Relaxed structures: WO3

The amount of Ta in WO3 was varied, by putting it in place of one W atom in cells of 32 and 16 atoms. In each cell the atoms and the lattice relaxed.

Ta substituting for W in WO3 (P-421m), 12.5% Ta, relaxed in r2SCAN (VASP) (doubtful: the cells may differ in a second way, such as a distortion that only some of them made, so their differences needn't come from the stated change):
32
Lattice="0.0075 0.0075 7.7114 7.6606 0.0058 3.8632 0.0058 7.6606 3.8632" pbc="T T T"
W 2.025 1.763 3.721
O 5.75 0.031 3.912
O 0.109 1.939 3.918
O 3.858 1.923 3.912
O 1.933 3.811 3.854
W 5.867 2.04 4.022
O 1.957 1.893 5.786
O 5.765 1.937 5.844
O 1.891 5.718 5.774
W 2.042 1.772 7.579
W 1.773 5.6 7.563
W 5.596 5.859 7.584
O 1.909 3.805 7.717
O 3.795 5.775 7.713
O 7.644 5.766 7.717
O 1.948 7.623 7.713
O 5.759 0.012 7.752
O 0.045 1.934 7.779
O 3.839 1.931 7.752
O 5.773 3.942 7.781
Ta 5.879 2.052 7.892
O 1.967 1.899 9.636
O 1.904 5.731 9.626
O 5.726 5.791 9.65
O 5.768 1.94 9.778
W 1.78 5.608 11.416
W 5.606 5.875 11.442
O 5.767 3.878 11.643
O 7.638 5.742 11.581
O 3.808 5.766 11.579
O 1.939 7.636 11.579
O 5.732 5.8 13.499

Ta substituting for W in WO3 (P-421m), 25% Ta, spin-polarized, relaxed in r2SCAN (VASP):
16
Lattice="-0.0018 -0.0018 3.8979 7.6568 0.0009 -0.0035 0.0009 7.6568 -0.0035" pbc="T T T"
O 0.1 1.947 0.038
O 3.819 1.948 0.03
O 5.776 3.929 0.034
O 5.777 7.648 0.027
Ta 5.81 1.982 0.11
W 1.777 5.605 0.189
O 1.962 1.879 1.91
O 5.708 5.791 1.907
O 5.772 1.944 2.023
O 1.889 5.717 1.963
W 1.973 1.765 3.696
W 5.594 5.802 3.693
O 1.923 3.811 3.894
O 3.79 5.768 3.859
O 7.64 5.752 3.89
O 1.94 7.618 3.859

Ta substituting for W in WO3 (P-421m), 25% Ta, spin-polarized, relaxed in PBE (VASP):
16
Lattice="-0.001 -0.001 3.92 7.7177 0.0008 -0.0021 0.0008 7.7177 -0.0021" pbc="T T T"
O 0.1 1.963 0.035
O 3.845 1.962 0.027
O 1.938 3.848 -0.001
O 5.822 3.959 0.033
O 7.707 5.798 -0.003
O 5.822 7.704 0.025
Ta 5.857 1.998 0.102
W 1.794 5.653 0.184
O 1.975 1.894 1.928
O 5.753 5.834 1.926
O 5.816 1.957 2.026
O 1.905 5.764 1.973
W 1.989 1.783 3.728
W 5.642 5.848 3.726
O 3.824 5.813 3.887
O 1.954 7.682 3.887
